Computed properties of RuRh2Co3 (P3m1)

The starting structure is that of Co (P6_3/mmc), with 1/6 of the Co replaced by Ru and 1/3 of the Co replaced by Rh in one ordered arrangement.

Structure relaxed by PBE in the program VASP. Also run on that structure: LAK (VASP) and LDA (GPAW). Relaxed separately: the machine-learned potential MACE-MPA-0.

Computing times, on virtual CPUs of a shared server
Method | k-points | One run
PBE (VASP) | 18×18×3 | not given
LDA (GPAW) | 18×18×3 | 6.7 min on 6 CPUs
LAK (VASP) | 18×18×3 | not given
MACE-MPA-0 | n/a | under 1 s on 1 CPU
One run is the wall time to compute the 6-atom cell from scratch, at fixed geometry with those k-points, plus any analysis of its bands, orbitals and charges, which differs between methods.

The density of states is a broadened average over interpolated bands, and can be 20% or more from the value at the Fermi level itself. Bulk RuRh2Co3 was computed with parallel spins. At its relaxed geometry under PBE, one antiparallel start ends about 225 meV per magnetic atom higher, and no other order was tried.

{"space_group": "P3m1 (No. 156)", "abc_angstrom": [2.65, 2.65, 12.453], "angles": [90, 90, 120], "sites": [["Co", "1a", 0, 0, 0.0705], ["Co", "1a", 0, 0, 0.7591], ["Co", "1b", 0.3333, 0.6667, 0.9161], ["Ru", "1b", 0.3333, 0.6667, 0.5959], ["Rh", "1b", 0.3333, 0.6667, 0.2373], ["Rh", "1a", 0, 0, 0.4212]]}

At 0 K, MACE-MPA-0 finds no imaginary vibration at the zone centre. In PBE it is unstable against its elements.

Property | Method and value
Formation energy (eV/atom) | PBE gives 0.076, MACE-MPA-0 gives 0.083
Spin moment per atom (μB) | PBE gives 0.86, LAK gives 1.02, LDA gives 0.79
Volume per atom (Å³) | PBE gives 12.62, MACE-MPA-0 gives 12.74
Bulk modulus (GPa) | MACE-MPA-0 gives 239
Density of states at E_F (states/eV per atom) | PBE gives 1.11, LAK gives 0.93, LDA gives 1.18

It has no band gap in PBE, and the states at the Fermi level are mainly Co d and Rh d.